Relaxed structures: Pt4PdAu

One point defect at a time was put into Pt4PdAu: Pt-on-Pd antisite; Au vacancy; Pt-on-Au antisite. The perfect cell has 24 atoms. Its lattice was held, and the atoms relaxed.

Pt4PdAu (P4/mmm), relaxed in PBEsol (VASP):
{"group": "P4/mmm", "cell": {"a": 2.779, "c": 11.833}, "sites": [["Au", "1d", 0.5, 0.5, 0.5], ["Pd", "1a", 0, 0, 0], ["Pt", "2g", 0, 0, 0.3253], ["Pt", "2h", 0.5, 0.5, 0.1616]]}

Pt4PdAu (P4/mmm), relaxed in BEEF-vdW (VASP):
{"group": "P4/mmm", "cell": {"a": 2.84, "c": 12.12}, "sites": [["Au", "1d", 0.5, 0.5, 0.5], ["Pd", "1a", 0, 0, 0], ["Pt", "2g", 0, 0, 0.3244], ["Pt", "2h", 0.5, 0.5, 0.1615]]}

A neutral Pt-on-Pd antisite in Pt4PdAu (P4/mmm), 24-atom cell, relaxed in r2SCAN (VASP):
{"group": "I4/mmm", "cell": {"a": 5.6, "c": 23.88}, "sites": [["Au", "8f", 0.25, 0.25, 0.25], ["Pd", "2b", 0, 0, 0.5], ["Pd", "4c", 0, 0.5, 0], ["Pt", "2a", 0, 0, 0], ["Pt", "4e", 0, 0, 0.1629], ["Pt", "4e", 0, 0, 0.3385], ["Pt", "8g", 0, 0.5, 0.1628], ["Pt", "16m", 0.2495, 0.2495, 0.0807]]}

A neutral Pt-on-Pd antisite in Pt4PdAu (P4/mmm), 24-atom cell, relaxed in PBEsol (VASP):
{"group": "I4/mmm", "cell": {"a": 5.558, "c": 23.666}, "sites": [["Au", "8f", 0.25, 0.25, 0.25], ["Pd", "2b", 0, 0, 0.5], ["Pd", "4c", 0, 0.5, 0], ["Pt", "2a", 0, 0, 0], ["Pt", "4e", 0, 0, 0.1631], ["Pt", "4e", 0, 0, 0.338], ["Pt", "8g", 0, 0.5, 0.163], ["Pt", "16m", 0.2497, 0.2497, 0.0809]]}

A neutral Pt-on-Pd antisite in Pt4PdAu (P4/mmm), 24-atom cell, relaxed in BEEF-vdW (VASP):
{"group": "I4/mmm", "cell": {"a": 5.679, "c": 24.241}, "sites": [["Au", "8f", 0.25, 0.25, 0.25], ["Pd", "2b", 0, 0, 0.5], ["Pd", "4c", 0, 0.5, 0], ["Pt", "2a", 0, 0, 0], ["Pt", "4e", 0, 0, 0.1627], ["Pt", "4e", 0, 0, 0.3387], ["Pt", "8g", 0, 0.5, 0.1625], ["Pt", "16m", 0.2494, 0.2494, 0.0807]]}

A neutral Au vacancy in Pt4PdAu (P4/mmm), 24-atom cell, relaxed in r2SCAN (VASP):
{"group": "I4/mmm", "cell": {"a": 5.6, "c": 23.88}, "sites": [["Au", "2a", 0, 0, 0], ["Au", "4c", 0, 0.5, 0], ["Pd", "8f", 0.25, 0.25, 0.25], ["Pt", "4e", 0, 0, 0.1692], ["Pt", "4e", 0, 0, 0.3322], ["Pt", "8g", 0, 0.5, 0.1676], ["Pt", "16m", 0.2468, 0.2468, 0.4145]]}

A neutral Au vacancy in Pt4PdAu (P4/mmm), 24-atom cell, relaxed in PBEsol (VASP):
{"group": "I4/mmm", "cell": {"a": 5.558, "c": 23.666}, "sites": [["Au", "2a", 0, 0, 0], ["Au", "4c", 0, 0.5, 0], ["Pd", "8f", 0.25, 0.25, 0.25], ["Pt", "4e", 0, 0, 0.1689], ["Pt", "4e", 0, 0, 0.3323], ["Pt", "8g", 0, 0.5, 0.1676], ["Pt", "16m", 0.2469, 0.2469, 0.4148]]}

A neutral Au vacancy in Pt4PdAu (P4/mmm), 24-atom cell, relaxed in BEEF-vdW (VASP):
{"group": "I4/mmm", "cell": {"a": 5.679, "c": 24.241}, "sites": [["Au", "2a", 0, 0, 0], ["Au", "4c", 0, 0.5, 0], ["Pd", "8f", 0.25, 0.25, 0.25], ["Pt", "4e", 0, 0, 0.169], ["Pt", "4e", 0, 0, 0.3321], ["Pt", "8g", 0, 0.5, 0.1678], ["Pt", "16m", 0.2468, 0.2468, 0.4142]]}

A neutral Pt-on-Au antisite in Pt4PdAu (P4/mmm), 24-atom cell, relaxed in r2SCAN (VASP):
{"group": "I4/mmm", "cell": {"a": 5.6, "c": 23.88}, "sites": [["Au", "2a", 0, 0, 0], ["Au", "4c", 0, 0.5, 0], ["Pd", "8f", 0.25, 0.25, 0.25], ["Pt", "2b", 0, 0, 0.5], ["Pt", "4e", 0, 0, 0.1675], ["Pt", "4e", 0, 0, 0.3306], ["Pt", "8g", 0, 0.5, 0.1689], ["Pt", "16m", 0.2482, 0.2482, 0.4136]]}

A neutral Pt-on-Au antisite in Pt4PdAu (P4/mmm), 24-atom cell, relaxed in PBEsol (VASP):
{"group": "I4/mmm", "cell": {"a": 5.558, "c": 23.666}, "sites": [["Au", "2a", 0, 0, 0], ["Au", "4c", 0, 0.5, 0], ["Pd", "8f", 0.25, 0.25, 0.25], ["Pt", "2b", 0, 0, 0.5], ["Pt", "4e", 0, 0, 0.1677], ["Pt", "4e", 0, 0, 0.3308], ["Pt", "8g", 0, 0.5, 0.1688], ["Pt", "16m", 0.2484, 0.2484, 0.4137]]}

A neutral Pt-on-Au antisite in Pt4PdAu (P4/mmm), 24-atom cell, relaxed in BEEF-vdW (VASP):
{"group": "I4/mmm", "cell": {"a": 5.679, "c": 24.241}, "sites": [["Au", "2a", 0, 0, 0], ["Au", "4c", 0, 0.5, 0], ["Pd", "8f", 0.25, 0.25, 0.25], ["Pt", "2b", 0, 0, 0.5], ["Pt", "4e", 0, 0, 0.1675], ["Pt", "4e", 0, 0, 0.3307], ["Pt", "8g", 0, 0.5, 0.1688], ["Pt", "16m", 0.2482, 0.2482, 0.4135]]}
